Relaxed structures: SrCaGe

In SrCaGe, one Ca atom in 8 was replaced by Na or Lu. All runs used one cell of 24 atoms, in which the atoms and the lattice relaxed.

Na substituting for Ca in SrCaGe (F-43m), 1 in 8, spin-polarized, relaxed in r2SCAN (VASP):
{"group": "F-43m", "cell": {"a": 14.838}, "sites": [["Ca", "4c", 0.25, 0.25, 0.25], ["Ca", "24f", 0, 0, 0.25], ["Ge", "16e", 0.1221, 0.1221, 0.6221], ["Ge", "16e", 0.1251, 0.1251, 0.1251], ["Na", "4d", 0.25, 0.25, 0.75], ["Sr", "4a", 0, 0, 0], ["Sr", "4b", 0, 0, 0.5], ["Sr", "24g", 0.0046, 0.25, 0.75]]}

Na substituting for Ca in SrCaGe (F-43m), 1 in 8, spin-polarized, relaxed in PBEsol (GPAW):
{"group": "F-43m", "cell": {"a": 14.713}, "sites": [["Ca", "4c", 0.25, 0.25, 0.25], ["Ca", "24f", 0, 0, 0.2506], ["Ge", "16e", 0.1221, 0.1221, 0.6221], ["Ge", "16e", 0.1251, 0.1251, 0.1251], ["Na", "4d", 0.25, 0.25, 0.75], ["Sr", "4a", 0, 0, 0], ["Sr", "4b", 0, 0, 0.5], ["Sr", "24g", 0.0051, 0.25, 0.75]]}

Lu substituting for Ca in SrCaGe (F-43m), 1 in 8, spin-polarized, relaxed in r2SCAN (VASP):
{"group": "F-43m", "cell": {"a": 14.764}, "sites": [["Ca", "4c", 0.25, 0.25, 0.25], ["Ca", "24f", 0, 0, 0.2468], ["Ge", "16e", 0.1248, 0.1248, 0.1248], ["Ge", "16e", 0.1295, 0.1295, 0.6295], ["Lu", "4d", 0.25, 0.25, 0.75], ["Sr", "4a", 0, 0, 0], ["Sr", "4b", 0, 0, 0.5], ["Sr", "24g", 0.0023, 0.25, 0.25]]}

Lu substituting for Ca in SrCaGe (F-43m), 1 in 8, spin-polarized, relaxed in PBEsol (GPAW):
{"group": "F-43m", "cell": {"a": 14.649}, "sites": [["Ca", "4c", 0.25, 0.25, 0.25], ["Ca", "24f", 0, 0, 0.2469], ["Ge", "16e", 0.1249, 0.1249, 0.1249], ["Ge", "16e", 0.1295, 0.1295, 0.6295], ["Lu", "4d", 0.25, 0.25, 0.75], ["Sr", "4a", 0, 0, 0], ["Sr", "4b", 0, 0, 0.5], ["Sr", "24g", 0.0022, 0.25, 0.25]]}
